Crystal record: InAl4P4N (Imm2)

This crystal was derived from InAl4P4As (Imm2; itself made from AlP by substitution) by replacing As by N.

Structure relaxed by r2SCAN in the program VASP. Also run on that structure: the hybrid HSE06 (VASP). Relaxed separately: PBEsol (VASP) and the machine-learned potential SevenNet-l3i5.

Computing times, on virtual CPUs of a shared Intel Xeon server
Method | k-points | One run
r2SCAN (VASP) | 7×7×7 | 6.2 min on 2 CPUs
PBEsol (VASP) | 7×7×7 | 3.6 min on 1 CPU
B1WC (VASP) | 4×4×4 | 2.9 min on 16 CPUs
HSE06 (VASP) | 4×4×4 | 3.5 min on 16 CPUs
SevenNet-l3i5 | n/a | under 1 s on 1 CPU
One run is the wall time to compute the 10-atom cell from scratch, at fixed geometry with those k-points, plus any analysis of its bands, orbitals and charges, which differs between methods.

The formation energy's elemental references include orthorhombic P. The hardness isn't simulated, but is estimated as 0.151 times the shear modulus, by Teter's empirical rule. In tests on known covalent crystals, that was typically within 20% of the measured hardness, and at times 50% off. It leaves out the hardening of real samples by alloying, dopants and other defects.

Orthorhombic, Imm2 (No. 44), with a = 3.749 Å, b = 3.842 Å, c = 26.551 Å
Al 2a (0, 0, 0.0031), 2a (0, 0, 0.1900), 2a (0, 0, 0.7932), 2a (0, 0, 0.3981)
P 2b (0, 1/2, 0.0538), 2b (0, 1/2, 0.2406), 2b (1/2, 0, 0.3450), 2b (0, 1/2, 0.4499)
N 2b (1/2, 0, 0.1601)
In 2a (0, 0, 0.6160)

In has 2 N at 2.25 and 2 P at 2.50 Å.

Property | r2SCAN | HSE06 | PBEsol | SevenNet-l3i5
Band gap (eV) | 1.38 | 1.77 | 1.02 | n/a
Formation energy (eV/atom) | −0.624 | n/a | −0.472 | −0.513
Volume per atom (Å³) | 19.12 | n/a | 19.06 | 19.39
Bulk modulus (GPa) | 99 | n/a | 95 | 90
Vickers hardness estimate (GPa) | 8.0 | n/a | 7.0 | 6.0
Harmonic-mean electron mass (m_e) | 0.398 | n/a | 0.324 | n/a

In r2SCAN the gap is direct; the valence edge is mainly P p.

At 0 K, PBEsol finds no imaginary vibration at the zone centre.